Relaxed structures: RhAg3Zn4

Films of RhAg3Zn4 with (110) faces were cut to different thicknesses. Each has the bulk's composition, and bare surfaces. Indices refer to the conventional cell of the ordered crystal (P4/mmm). The in-plane lattice was held at the bulk's, and all atoms relaxed.

RhAg3Zn4 (P4/mmm), relaxed in r2SCAN:
{"group": "P4/mmm", "cell": {"a": 3.066, "c": 12.7}, "sites": [["Ag", "1b", 0, 0, 0.5], ["Ag", "2g", 0, 0, 0.2414], ["Rh", "1a", 0, 0, 0], ["Zn", "2h", 0.5, 0.5, 0.1098], ["Zn", "2h", 0.5, 0.5, 0.3715]]}

RhAg3Zn4 (P4/mmm), relaxed in PBEsol:
{"group": "P4/mmm", "cell": {"a": 3.053, "c": 12.542}, "sites": [["Ag", "1b", 0, 0, 0.5], ["Ag", "2g", 0, 0, 0.242], ["Rh", "1a", 0, 0, 0], ["Zn", "2h", 0.5, 0.5, 0.1113], ["Zn", "2h", 0.5, 0.5, 0.3719]]}

The (110) surface of RhAg3Zn4 (P4/mmm), 4.3 Å film, relaxed in r2SCAN:
16
Lattice="12.7021 0 0 0 4.3357 0 0 0 15.1597" pbc="T T F"
Ag 6.351 2.168 6.203
Zn 1.374 0 6.372
Zn 11.328 0 6.372
Ag 3.029 2.168 6.533
Ag 9.673 2.168 6.533
Zn 4.827 0 6.645
Zn 7.875 0 6.645
Rh 0 2.168 6.637
Rh 0 0 8.522
Zn 4.827 2.168 8.515
Zn 7.875 2.168 8.515
Ag 3.029 0 8.627
Ag 9.673 0 8.627
Zn 1.374 2.168 8.788
Zn 11.328 2.168 8.788
Ag 6.351 0 8.956

The (110) surface of RhAg3Zn4 (P4/mmm), 4.3 Å film, relaxed in PBEsol:
16
Lattice="12.5391 0 0 0 4.3188 0 0 0 15.1597" pbc="T T F"
Zn 1.37 0 6.335
Zn 11.169 0 6.335
Ag 6.27 2.159 6.345
Ag 2.972 2.159 6.534
Ag 9.567 2.159 6.534
Zn 4.695 0 6.586
Zn 7.844 0 6.586
Rh 0 2.159 6.673
Rh 0 0 8.486
Ag 2.972 0 8.626
Ag 9.567 0 8.626
Zn 4.695 2.159 8.574
Zn 7.844 2.159 8.574
Ag 6.27 0 8.815
Zn 1.37 2.159 8.825
Zn 11.169 2.159 8.825

The (110) surface of RhAg3Zn4 (P4/mmm), 6.5 Å film, relaxed in r2SCAN:
24
Lattice="12.7021 0 0 0 4.3357 0 0 0 17.3194" pbc="T T F"
Zn 1.356 0 6.423
Zn 11.346 0 6.423
Zn 4.706 0 6.466
Zn 7.996 0 6.466
Ag 3.043 2.168 6.512
Ag 6.351 2.168 6.492
Ag 9.659 2.168 6.512
Rh 0 2.168 6.608
Rh 0 0 8.66
Ag 3.045 0 8.66
Ag 6.351 0 8.66
Ag 9.657 0 8.66
Zn 1.415 2.168 8.66
Zn 4.704 2.168 8.66
Zn 7.998 2.168 8.66
Zn 11.287 2.168 8.66
Rh 0 2.168 10.711
Ag 3.043 2.168 10.807
Ag 6.351 2.168 10.827
Ag 9.659 2.168 10.807
Zn 1.356 0 10.896
Zn 4.706 0 10.853
Zn 7.996 0 10.853
Zn 11.346 0 10.896

The (110) surface of RhAg3Zn4 (P4/mmm), 6.5 Å film, relaxed in PBEsol:
24
Lattice="12.5391 0 0 0 4.3188 0 0 0 17.3194" pbc="T T F"
Zn 1.357 0 6.426
Zn 11.182 0 6.426
Zn 4.644 0 6.475
Zn 7.895 0 6.475
Ag 3.008 2.159 6.525
Ag 6.27 2.159 6.522
Ag 9.532 2.159 6.525
Rh 0 2.159 6.62
Rh 0 0 8.66
Ag 3.005 0 8.66
Ag 6.27 0 8.66
Ag 9.534 0 8.66
Zn 1.419 2.159 8.66
Zn 4.64 2.159 8.66
Zn 7.899 2.159 8.66
Zn 11.12 2.159 8.66
Rh 0 2.159 10.699
Zn 4.644 0 10.845
Zn 7.895 0 10.845
Ag 3.008 2.159 10.795
Ag 6.27 2.159 10.798
Ag 9.532 2.159 10.795
Zn 1.357 0 10.894
Zn 11.182 0 10.894

The (110) surface of RhAg3Zn4 (P4/mmm), 8.6 Å film, relaxed in r2SCAN:
32
Lattice="12.7021 0 0 0 4.3357 0 0 0 19.4791" pbc="T T F"
Zn 1.36 0 6.422
Zn 11.342 0 6.422
Ag 6.351 2.168 6.445
Zn 4.676 0 6.54
Zn 8.026 0 6.54
Ag 2.994 2.168 6.473
Ag 9.708 2.168 6.473
Rh 0 2.168 6.565
Zn 4.691 2.168 8.544
Zn 8.011 2.168 8.544
Zn 1.393 2.168 8.644
Zn 11.309 2.168 8.644
Rh 0 0 8.686
Ag 3.047 0 8.712
Ag 9.655 0 8.712
Ag 6.351 0 8.759
Ag 6.351 2.168 10.72
Zn 1.393 0 10.835
Zn 11.309 0 10.835
Rh 0 2.168 10.793
Ag 3.047 2.168 10.767
Ag 9.655 2.168 10.767
Zn 4.691 0 10.935
Zn 8.011 0 10.935
Rh 0 0 12.914
Zn 4.676 2.168 12.939
Zn 8.026 2.168 12.939
Ag 2.994 0 13.006
Ag 6.351 0 13.034
Ag 9.708 0 13.006
Zn 1.36 2.168 13.057
Zn 11.342 2.168 13.057

The (110) surface of RhAg3Zn4 (P4/mmm), 8.6 Å film, relaxed in PBEsol:
32
Lattice="12.5391 0 0 0 4.3188 0 0 0 19.4791" pbc="T T F"
Zn 1.361 0 6.419
Zn 11.178 0 6.419
Zn 4.619 0 6.53
Zn 7.92 0 6.53
Ag 2.97 2.159 6.495
Ag 6.27 2.159 6.484
Ag 9.57 2.159 6.495
Rh 0 2.159 6.594
Zn 4.63 2.159 8.579
Zn 7.909 2.159 8.579
Rh 0 0 8.679
Ag 3.012 0 8.701
Ag 6.27 0 8.745
Ag 9.528 0 8.701
Zn 1.396 2.159 8.662
Zn 11.143 2.159 8.662
Ag 6.27 2.159 10.734
Zn 1.396 0 10.817
Zn 11.143 0 10.817
Rh 0 2.159 10.8
Ag 3.012 2.159 10.778
Ag 9.528 2.159 10.778
Zn 4.63 0 10.9
Zn 7.909 0 10.9
Rh 0 0 12.885
Zn 4.619 2.159 12.949
Zn 7.92 2.159 12.949
Ag 2.97 0 12.984
Ag 6.27 0 12.995
Ag 9.57 0 12.984
Zn 1.361 2.159 13.06
Zn 11.178 2.159 13.06

The (110) surface of RhAg3Zn4 (P4/mmm), 10.8 Å film, relaxed in r2SCAN:
40
Lattice="12.7021 0 0 0 4.3357 0 0 0 21.6388" pbc="T T F"
Zn 1.364 0 6.418
Zn 11.339 0 6.418
Zn 4.72 0 6.496
Zn 7.982 0 6.496
Ag 3.043 2.168 6.502
Ag 6.351 2.168 6.479
Ag 9.659 2.168 6.502
Rh 0 2.168 6.599
Zn 4.713 2.168 8.616
Zn 7.989 2.168 8.616
Rh 0 0 8.663
Ag 3.037 0 8.653
Ag 6.351 0 8.711
Ag 9.665 0 8.653
Zn 1.4 2.168 8.676
Zn 11.302 2.168 8.676
Zn 1.388 0 10.819
Zn 4.678 0 10.819
Zn 8.024 0 10.819
Zn 11.315 0 10.819
Rh 0 2.168 10.819
Ag 3.061 2.168 10.819
Ag 6.351 2.168 10.819
Ag 9.641 2.168 10.819
Ag 6.351 0 12.927
Rh 0 0 12.976
Ag 3.037 0 12.985
Ag 9.665 0 12.985
Zn 1.4 2.168 12.963
Zn 4.713 2.168 13.023
Zn 7.989 2.168 13.023
Zn 11.302 2.168 12.963
Rh 0 2.168 15.04
Zn 4.72 0 15.143
Zn 7.982 0 15.143
Ag 3.043 2.168 15.137
Ag 9.659 2.168 15.137
Zn 1.364 0 15.221
Zn 11.339 0 15.221
Ag 6.351 2.168 15.159

The (110) surface of RhAg3Zn4 (P4/mmm), 10.8 Å film, relaxed in PBEsol:
40
Lattice="12.5391 0 0 0 4.3188 0 0 0 21.6388" pbc="T T F"
Zn 1.364 0 6.424
Zn 11.175 0 6.424
Zn 4.648 0 6.485
Zn 7.892 0 6.485
Ag 3.006 2.159 6.521
Ag 6.27 2.159 6.508
Ag 9.533 2.159 6.521
Rh 0 2.159 6.631
Zn 4.652 2.159 8.629
Zn 7.887 2.159 8.629
Rh 0 0 8.667
Ag 3.008 0 8.663
Ag 6.27 0 8.694
Ag 9.531 0 8.663
Zn 1.407 2.159 8.692
Zn 11.132 2.159 8.692
Zn 1.388 0 10.819
Zn 4.634 0 10.819
Zn 7.905 0 10.819
Zn 11.151 0 10.819
Rh 0 2.159 10.819
Ag 3.035 2.159 10.819
Ag 6.27 2.159 10.819
Ag 9.504 2.159 10.819
Ag 6.27 0 12.945
Zn 1.407 2.159 12.947
Zn 11.132 2.159 12.947
Rh 0 0 12.972
Ag 3.008 0 12.976
Ag 9.531 0 12.976
Zn 4.652 2.159 13.009
Zn 7.887 2.159 13.009
Rh 0 2.159 15.008
Ag 3.006 2.159 15.118
Ag 6.27 2.159 15.131
Ag 9.533 2.159 15.118
Zn 1.364 0 15.215
Zn 4.648 0 15.154
Zn 7.892 0 15.154
Zn 11.175 0 15.215
